Relaxed structures: Ga2NAs

The amount of C in Ga2NAs was varied, by putting it in place of one N atom in cells of 36 and 16 atoms. In each cell the atoms and the lattice relaxed.

C substituting for N in Ga2NAs (P3m1), 11.1% C, relaxed in PBE (VASP):
{"group": "R3m", "cell": {"a": 10.814, "c": 18.458}, "sites": [["As", "9b", 0.1093, 0.5547, 0.2661], ["As", "9b", 0.1106, 0.5553, 0.9333], ["As", "9b", 0.1111, 0.2222, 0.9347], ["C", "3a", 0, 0, 0.7646], ["Ga", "3a", 0, 0, 0.2049], ["Ga", "3a", 0, 0, 0.5386], ["Ga", "3a", 0, 0, 0.8721], ["Ga", "9b", 0.1084, 0.2169, 0.736], ["Ga", "9b", 0.1093, 0.5546, 0.7364], ["Ga", "9b", 0.1111, 0.2222, 0.403], ["Ga", "18c", 0.0004, 0.3327, 0.8709], ["N", "3a", 0, 0, 0.0981], ["N", "3a", 0, 0, 0.4314], ["N", "18c", 0.0001, 0.3348, 0.7644]]}

C substituting for N in Ga2NAs (P3m1), 25% C, relaxed in PBE (VASP):
16
Lattice="-3.5697 0.0016 -6.2305 3.5697 0.0016 -6.2305 -3.5697 -6.188 0.0016" pbc="T T T"
C -1.785 -5.145 -10.13
N -0.012 -2.057 -10.131
Ga -3.528 -6.161 -9.62
Ga -1.785 -3.135 -9.606
As -1.785 -3.08 -7.052
As -0.015 -0.01 -7.094
Ga -5.355 -5.154 -5.876
Ga -1.785 -5.168 -5.884
Ga -3.58 -2.057 -5.864
Ga 0.01 -2.057 -5.864
N -1.785 -5.161 -3.91
N 0.012 -2.059 -3.9
Ga -3.611 -6.162 -3.389
Ga -1.785 -3.09 -3.39
As -1.785 -3.098 -0.871
As 0.015 -0.011 -0.863
